Crystal record: LuZnIn (P63mc)

This crystal was built from LaZnIn (P63mc) by replacing La by Lu.

Our DFT code relaxed the cell in PBEsol, with our DFT code's soft PAW datasets, plane waves to 420 eV, Gaussian smearing of 0.1 eV. A copy was also relaxed with the hybrid HSE06 (our DFT code).

Computing times, on virtual CPUs of a shared AMD EPYC server
Method | k-points | One run
PBEsol (our DFT code) | 10×10×5 | 35 s on 1 CPU
r2SCAN (our DFT code) | 10×10×5 | 51 s on 1 CPU
MS-PBEl (VASP) | 10×10×5 | not given
HSE06 (our DFT code) | 8×8×4 | 2.5 min on 4 CPUs
One run is the wall time to compute the 6-atom cell from scratch, at fixed geometry with those k-points, plus any analysis of its bands, orbitals and charges, which differs between methods.

The plasma energy is the unscreened one, from the bands' slopes on the Fermi surface, which was sampled on a fine grid of its own, and not on the k-mesh. It is not the plasmon's energy, which is shifted by transitions between bands. Among metals that have been measured, Drude fits to optical data mostly come within 10% of such values for simple and noble metals. They are up to about 40% lower for transition metals and their compounds, and lower still for strongly correlated ones. The mean over directions is a root mean square, and can be far from the value in any one direction: here the values in the basal plane and along c differ by a factor of up to 1.7. The resistivity is only the part that phonons cause in a perfect, ordered crystal, by the Boltzmann equation with harmonic phonons and no thermal expansion. In tests, half of 74 compounds measured 1.1 to 2 times r2SCAN's value, or 1.2 to 2.1 times PBEsol's, in part from their defects. A quarter measured more, carbides often several times as much, and a few about a third less than was computed. The mean over directions is the inverse of the mean conductivity, and is near a polycrystal's value. HSE06 tends to make a metal's bands too wide and its moments too large, so a GGA is often nearer to measurement.

The crystal is hexagonal (P63mc). Its primitive cell in extended XYZ format, in Å:
6
Lattice="4.5352 0 0 -2.2676 3.9276 0 0 0 7.0129" pbc="T T T"
Zn 0 2.618 1.375
Zn 2.268 1.309 4.881
In 0 2.618 5.461
In 2.268 1.309 1.955
Lu 0 0 0.024
Lu 0 0 3.531

At 0 K, PBEsol finds no imaginary vibration in a supercell of 108 atoms.

Method | Formation energy (eV/atom) | Volume per atom (Å³) | Resistivity from phonons at 300 K (mean over directions), in μΩ cm | Drude plasma energy (mean over directions), in eV
PBEsol | −0.432 | 20.82 | 15.4 | 2.97
HSE06 | −0.489 | 21.94 | n/a | n/a

It has no band gap in PBEsol. It has none in HSE06 either.